NaMg4LaSb4 (P2/m)

This crystal was derived from NaMg4LaBi4 (P2/m; itself made from CaMg2Bi2 by substitution) by replacing Bi by Sb.

We optimised the atoms and lattice with plane-wave PBEsol in VASP, keeping the symmetry. We then ran the hybrid HSE06@PBE (GPAW) on the result. For comparison we relaxed it with the machine-learned potential PET-OMat-S+D3(BJ).

Computing times, on virtual CPUs of a shared server
Method | k-points | One run
PBEsol (VASP) | 3×5×3 | not given
r2SCAN (VASP) | 3×5×3 | not given
HSE06@PBE (GPAW) | 2×3×2 | 2.3 min on 4 CPUs
PET-OMat-S+D3(BJ) | n/a | under 1 s on 1 CPU
One run is the wall time to compute the 10-atom cell from scratch, at fixed geometry with those k-points, plus any analysis of its bands, orbitals and charges, which differs between methods.

The crystal is monoclinic (P2/m). Its primitive cell in POSCAR format:
NaMg4LaSb4
1.0
7.535 0 -0.021
0 4.678 0
-0.0225 0 8.0945
Na Mg La Sb
1 4 1 4
Direct
0 0.5 0.5
0.63 0.5 0.8304
0.3659 0 0.6623
0.6341 0 0.3377
0.37 0.5 0.1696
0 0 0
0.7514 0 0.6706
0.2411 0.5 0.8352
0.7589 0.5 0.1648
0.2486 0 0.3294

Na has 6 Sb at 3.26 to 3.30 Å; La has 6 Sb at 3.25 Å; Mg has 4 Sb at 2.83 to 2.93 Å.

Property | Method and value
Band gap (eV) | PBEsol gives 0.49, HSE06@PBE gives 0.93
Formation energy (eV/atom) | PBEsol gives −0.614, PET-OMat-S+D3(BJ) gives −0.599
Volume per atom (Å³) | PBEsol gives 28.53, PET-OMat-S+D3(BJ) gives 28.05
Bulk modulus (GPa) | PBEsol gives 41, PET-OMat-S+D3(BJ) gives 42
Harmonic-mean electron mass (m_e) | PBEsol gives 0.306
Harmonic-mean hole mass (m_e) | PBEsol gives 0.24

In PBEsol the gap is direct; the valence edge is mainly Sb p. Local-orbital BLYP+D3 in the program SIESTA disagrees on the formation energy, giving −0.799 eV/atom.

At 0 K, PBEsol finds no imaginary vibration at the zone centre.